InYN2 (R3m)

This crystal was derived from GaAlN2 (R3m; itself made from AlN by substitution) by replacing Ga by In, then replacing Al by Y.

How was it computed?
PBEsol: plane-wave DFT (VASP), gave the structure
HSE06: hybrid DFT (VASP), at the PBEsol geometry
PET-MAD-S 1.6+D3(BJ): machine-learned potential, relaxed for itself
TPSS: meta-GGA DFT (VASP), relaxed for itself

Computing times, on virtual CPUs of a shared server
Method | k-points | One run
PBEsol (VASP) | 11×11×11 | 1.8 min on 1 CPU
TPSS (VASP) | 11×11×11 | 7.4 min on 2 CPUs
HSE06 (VASP) | 6×6×6 | 5.7 min on 16 CPUs
PET-MAD-S 1.6+D3(BJ) | n/a | under 1 s on 1 CPU
One run is the wall time to compute the 4-atom cell from scratch, at fixed geometry with those k-points, plus any analysis of its bands, orbitals and charges, which differs between methods.

Where are the atoms?
data_InYN2
_symmetry_space_group_name_H-M 'R3m'
_symmetry_Int_Tables_number 160
_cell_length_a 3.626
_cell_length_b 3.626
_cell_length_c 17.585
_cell_angle_alpha 90
_cell_angle_beta 90
_cell_angle_gamma 120
loop_
_atom_site_label
_atom_site_fract_x
_atom_site_fract_y
_atom_site_fract_z
N1 0 0 0.3763
N2 0 0 0.873
Y1 0 0 0.0016
In1 0 0 0.4991

Y has 4 N at 2.22 to 2.26 Å; In has 4 N at 2.16 to 2.21 Å.

What does the calculation predict?
Property | PBEsol | HSE06 | PET-MAD-S 1.6+D3(BJ) | TPSS
Band gap (eV) | 0.69 | 1.63 | n/a | 0.61
Formation energy (eV/atom) | −0.774 | n/a | −0.916 | −0.681
Volume per atom (Å³) | 16.68 | n/a | 16.86 | 17.21
Bulk modulus (GPa) | 122 | n/a | 121 | n/a
Harmonic-mean electron mass (m_e) | 0.135 | n/a | n/a | 0.118
Shear modulus (GPa) | 35 | n/a | 36 | n/a
Debye temperature from elasticity (K) | 323 | n/a | 330 | n/a

In PBEsol the gap is indirect; the valence edge is mainly N p.

What is known of its stability?
At 0 K, PBEsol finds no imaginary vibration at the zone centre.